Relaxed structures: Sn2SSe2Te

One point defect at a time was put into Sn2SSe2Te: Se vacancy; Se interstitial. The perfect cell has 24 atoms. Its lattice was held, and the atoms relaxed.

Sn2SSe2Te (C2/m), relaxed in r2SCAN (our DFT code):
{"group": "C2/m", "cell": {"a": 13.237, "b": 7.802, "c": 7.741, "beta": 122.46}, "sites": [["S", "4i", 0.235, 0.5, 0.7097], ["Se", "8j", 0.0057, 0.2531, 0.2573], ["Sn", "2b", 0, 0.5, 0], ["Sn", "2d", 0, 0.5, 0.5], ["Sn", "4f", 0.25, 0.25, 0.5], ["Te", "4i", 0.2407, 0, 0.7722]]}

Sn2SSe2Te (C2/m), relaxed in PBEsol (our DFT code):
{"group": "C2/m", "cell": {"a": 13.021, "b": 7.693, "c": 7.651, "beta": 122.01}, "sites": [["S", "4i", 0.236, 0.5, 0.7149], ["Se", "8j", 0.0036, 0.2475, 0.2564], ["Sn", "2b", 0, 0.5, 0], ["Sn", "2d", 0, 0.5, 0.5], ["Sn", "4f", 0.25, 0.25, 0.5], ["Te", "4i", 0.2374, 0, 0.7754]]}

Sn2SSe2Te (C2/m), relaxed in vdW-DF2 (VASP):
{"group": "C2/m", "cell": {"a": 13.649, "b": 8.114, "c": 8.06, "beta": 121.77}, "sites": [["S", "4i", 0.2339, 0.5, 0.7087], ["Se", "8j", 0.0044, 0.2508, 0.2576], ["Sn", "2b", 0, 0.5, 0], ["Sn", "2d", 0, 0.5, 0.5], ["Sn", "4f", 0.25, 0.25, 0.5], ["Te", "4i", 0.2384, 0, 0.7738]]}

Sn2SSe2Te (C2/m), relaxed in LDA (VASP):
{"group": "C2/m", "cell": {"a": 12.891, "b": 7.612, "c": 7.576, "beta": 121.88}, "sites": [["S", "4i", 0.2369, 0.5, 0.7182], ["Se", "8j", 0.003, 0.2446, 0.2557], ["Sn", "2b", 0, 0.5, 0], ["Sn", "2d", 0, 0.5, 0.5], ["Sn", "4f", 0.25, 0.25, 0.5], ["Te", "4i", 0.2368, 0, 0.7788]]}

Sn2SSe2Te (C2/m), relaxed in HSE06 (our DFT code):
{"group": "C2/m", "cell": {"a": 13.229, "b": 7.813, "c": 7.727, "beta": 122.59}, "sites": [["S", "4i", 0.2339, 0.5, 0.7073], ["Se", "8j", 0.0056, 0.2565, 0.2556], ["Sn", "2b", 0, 0.5, 0], ["Sn", "2d", 0, 0.5, 0.5], ["Sn", "4f", 0.25, 0.25, 0.5], ["Te", "4i", 0.2402, 0, 0.7669]]}

A neutral Se vacancy in Sn2SSe2Te (C2/m), 24-atom cell, relaxed in r2SCAN (our DFT code):
23
Lattice="0 -7.8017 0 -6.9811 3.9008 -0.0065 2.3195 3.9008 -12.3828" pbc="T T T"
Sn -0.925 2.234 -12.185
Se 1.028 -1.946 -10.873
S -2.051 0.064 -10.795
Te -2.738 4.267 -10.515
Sn -0.203 -0.348 -9.144
Te -4.658 -0.094 -8.047
Se -1.082 1.831 -7.847
S -5.01 3.777 -7.759
Se -1.213 -2.164 -7.603
Sn 1.146 -2.042 -6.17
Sn -2.375 -0.016 -6.213
Sn 1.159 1.892 -6.21
Se -3.535 1.983 -4.775
S 0.297 -3.959 -4.658
Se -3.524 -1.93 -4.661
Te -0.07 -0.024 -4.422
Sn -4.551 0.053 -3.118
Te -2.176 -3.764 -1.728
S -2.533 0.268 -1.589
Se -5.794 1.944 -1.641
Se -5.457 -1.985 -1.455
Sn -6.851 -0.205 -0.177
Sn -3.595 -5.713 -0.05

A neutral Se vacancy in Sn2SSe2Te (C2/m), 24-atom cell, relaxed in PBEsol (our DFT code):
23
Lattice="0 -7.6932 0 -6.9367 3.8466 0.0036 2.3223 3.8466 -12.1796" pbc="T T T"
Sn -0.968 2.182 -11.97
Se 1.048 -1.953 -10.684
S -2.086 0.07 -10.593
Te -2.674 4.199 -10.265
Sn -0.179 -0.328 -8.992
Te -4.594 -0.061 -7.959
Se -1.051 1.868 -7.747
S -4.922 3.739 -7.649
Se -1.205 -2.174 -7.495
Sn 1.153 -2.01 -6.062
Sn -2.346 0.002 -6.114
Sn -5.759 5.716 -6.112
Se -3.485 1.997 -4.655
S 0.277 -3.918 -4.558
Se -3.469 -1.951 -4.577
Te -0.08 -0.027 -4.302
Sn -4.511 0.031 -3.065
Te -2.171 -3.681 -1.74
Se -5.77 1.942 -1.627
S -2.477 0.238 -1.546
Se -5.454 -2.007 -1.441
Sn -6.814 -0.193 -0.15
Sn -3.571 -5.628 -0.054

A neutral Se vacancy in Sn2SSe2Te (C2/m), 24-atom cell, relaxed in vdW-DF2 (VASP):
23
Lattice="0 -8.1138 0 -7.3222 4.0569 0.0189 2.4782 4.0569 -12.7791" pbc="T T T"
Sn -0.971 2.3 -12.601
Se 1.115 -2.065 -11.196
S -2.088 0.073 -11.116
Te -2.831 4.459 -10.758
Sn -0.165 -0.358 -9.426
Te -4.841 -0.091 -8.32
Se -1.079 1.935 -8.119
S -5.221 3.936 -8.006
Se -1.235 -2.266 -7.879
Sn 1.234 -2.128 -6.372
Sn -2.47 -0.002 -6.389
Sn 1.244 1.97 -6.414
Se -3.69 2.086 -4.892
S 0.335 -4.116 -4.806
Se -3.678 -2.019 -4.77
Te -0.061 -0.037 -4.53
Sn -4.771 0.06 -3.2
Te -2.25 -3.902 -1.799
Se -6.069 2.038 -1.682
S -2.661 0.269 -1.636
Se -5.771 -2.071 -1.488
Sn -3.774 -5.936 -0.053
Sn -7.2 -0.245 -0.106

A neutral Se vacancy in Sn2SSe2Te (C2/m), 24-atom cell, relaxed in LDA (VASP):
23
Lattice="0 -7.6115 0 -6.8818 3.8058 0.0016 2.3004 3.8058 -12.0507" pbc="T T T"
Sn -0.94 2.158 -11.828
Se 1.028 -1.967 -10.573
S -2.101 0.08 -10.482
Te -2.649 4.142 -10.132
Sn -0.179 -0.317 -8.906
Te -4.551 -0.046 -7.903
Se -1.044 1.88 -7.68
S -4.867 3.705 -7.582
Se -1.204 -2.162 -7.418
Sn -2.327 0.015 -6.054
Sn -5.712 5.66 -6.057
Sn 1.138 -1.982 -5.991
Se -3.455 1.999 -4.594
S 0.256 -3.882 -4.5
Se -3.434 -1.951 -4.537
Te -0.09 -0.015 -4.228
Sn -4.477 0.018 -3.032
Te -2.15 -3.639 -1.752
Se -5.743 1.929 -1.615
S -2.439 0.232 -1.532
Se -5.399 -2.013 -1.417
Sn -3.555 -5.562 -0.062
Sn -6.77 -0.208 -0.139

A neutral Se interstitial in Sn2SSe2Te (C2/m), 24-atom cell, relaxed in r2SCAN (our DFT code):
25
Lattice="0 -7.8017 0 -6.9811 3.9008 -0.0065 2.3195 3.9008 -12.3828" pbc="T T T"
Sn 2.233 -0.201 -12.286
Sn -1.274 1.74 -12.305
Sn -1.24 5.684 -12.146
Se 1.03 1.794 -10.852
S -2.187 -0.143 -10.764
Se 1.061 -2.094 -10.736
Te -2.474 3.677 -10.47
Sn -0.068 -0.097 -9.249
Te -4.582 0.113 -8.03
Se -1.169 1.935 -7.791
S -4.894 3.889 -7.773
Se -1.134 -1.96 -7.627
Sn 1.165 1.978 -6.446
Sn -2.339 0.061 -6.183
Sn -5.781 2.024 -6.168
Se -3.587 -1.996 -4.674
S 0.133 -3.817 -4.585
Se -3.569 1.896 -4.562
Te 0.007 0.202 -4.391
Te -1.219 -2.11 -3.074
Sn -4.69 -0.084 -3.053
Se -2.412 -4.18 -1.49
Se -5.817 -2.053 -1.499
S -2.573 -0.268 -1.503
Se -5.832 1.813 -1.441

A neutral Se interstitial in Sn2SSe2Te (C2/m), 24-atom cell, relaxed in PBEsol (our DFT code):
25
Lattice="0 -7.6932 0 -6.9367 3.8466 0.0036 2.3223 3.8466 -12.1796" pbc="T T T"
Sn 2.246 -0.223 -12.07
Sn -1.237 1.706 -12.089
Sn -1.242 5.551 -11.911
S -2.19 -0.165 -10.569
Se 1.067 1.796 -10.635
Se 1.063 -2.141 -10.541
Te -2.447 3.591 -10.187
Sn -0.052 -0.1 -9.093
Te -4.506 0.179 -7.999
Se -1.137 1.981 -7.679
S -4.814 3.865 -7.657
Se -1.137 -1.971 -7.53
Sn 1.204 -5.66 -6.393
Sn -2.321 0.082 -6.079
Sn -5.742 2.016 -6.061
Se -3.566 -2.032 -4.592
S 0.111 -3.807 -4.534
Se -3.556 1.918 -4.427
Te 0.002 0.239 -4.266
Te -1.229 -2.07 -3.02
Sn -4.676 -0.095 -3.003
Se -2.373 -4.145 -1.496
Se -5.775 -2.089 -1.497
S -2.539 -0.234 -1.473
Se -5.802 1.813 -1.404

A neutral Se interstitial in Sn2SSe2Te (C2/m), 24-atom cell, relaxed in vdW-DF2 (VASP):
25
Lattice="0 -8.1138 0 -7.3222 4.0569 0.0189 2.4782 4.0569 -12.7791" pbc="T T T"
Sn -1.282 1.801 -12.694
Sn 2.392 -0.261 -12.642
Sn -1.287 5.861 -12.487
Se 1.123 1.857 -11.17
Se 1.114 -2.249 -11.061
S -2.267 -0.158 -11.111
Te -2.542 3.805 -10.697
Sn -0.078 -0.102 -9.561
Te -4.728 0.173 -8.401
S -5.087 4.067 -8.058
Se -1.134 2.094 -8.04
Se -1.2 -2.018 -7.908
Sn -5.952 6.147 -6.768
Sn -2.438 0.166 -6.394
Sn -6.01 2.149 -6.405
Se -3.747 -2.116 -4.77
S 0.061 -3.999 -4.673
Se -3.748 2.022 -4.611
Te -0.063 0.215 -4.444
Te -1.22 -2.288 -3.333
Sn -4.869 -0.075 -3.057
Se -2.522 -4.37 -1.502
Se -6.091 -2.191 -1.542
S -2.738 -0.244 -1.469
Se -6.101 1.885 -1.392

A neutral Se interstitial in Sn2SSe2Te (C2/m), 24-atom cell, relaxed in LDA (VASP):
25
Lattice="0 -7.6115 0 -6.8818 3.8058 0.0016 2.3004 3.8058 -12.0507" pbc="T T T"
Sn -1.238 1.686 -11.954
Sn 2.217 -0.232 -11.946
Sn -1.251 5.476 -11.777
Se 1.06 1.792 -10.521
Se 1.046 -2.149 -10.428
S -2.2 -0.17 -10.445
Te -2.456 3.542 -10.046
Sn -0.055 -0.103 -8.995
Te -4.45 0.196 -7.949
Se -1.126 1.989 -7.601
S -4.754 3.829 -7.591
Se -1.139 -1.968 -7.446
Sn 1.208 -5.581 -6.338
Sn -2.299 0.092 -6.014
Sn -5.689 2 -5.998
Se -3.534 -2.024 -4.559
S 0.106 -3.785 -4.499
Se -3.516 1.921 -4.37
Te 0.007 0.26 -4.212
Te -1.221 -2.052 -2.986
Sn -4.638 -0.097 -2.976
Se -2.368 -4.116 -1.491
Se -5.733 -2.094 -1.489
S -2.512 -0.22 -1.451
Se -5.762 1.807 -1.388

A neutral Se interstitial in Sn2SSe2Te (C2/m), 24-atom cell, relaxed in HSE06 (our DFT code):
25
Lattice="0 -7.8127 0 -6.9574 3.9064 -0.0085 2.308 3.9064 -12.3765" pbc="T T T"
Sn 2.231 -0.187 -12.272
Sn -1.259 1.756 -12.321
Sn -1.242 5.71 -12.149
S -2.182 -0.122 -10.781
Se 1.011 1.787 -10.83
Se 1.039 -2.082 -10.739
Te -2.428 3.697 -10.485
Sn -0.099 -0.101 -9.259
Te -4.603 0.089 -8.013
Se -1.161 1.92 -7.789
S -4.889 3.869 -7.798
Se -1.151 -1.953 -7.648
Sn 1.185 1.919 -6.476
Sn -2.346 0.059 -6.177
Sn -5.775 2.026 -6.172
Se -3.599 -1.982 -4.656
S 0.116 -3.8 -4.515
Se -3.564 1.886 -4.534
Te -0.009 0.198 -4.38
Te -1.168 -2.155 -3.136
Sn -4.643 -0.069 -3.017
Se -2.403 -4.178 -1.476
Se -5.787 -2.029 -1.515
S -2.579 -0.266 -1.485
Se -5.784 1.822 -1.417
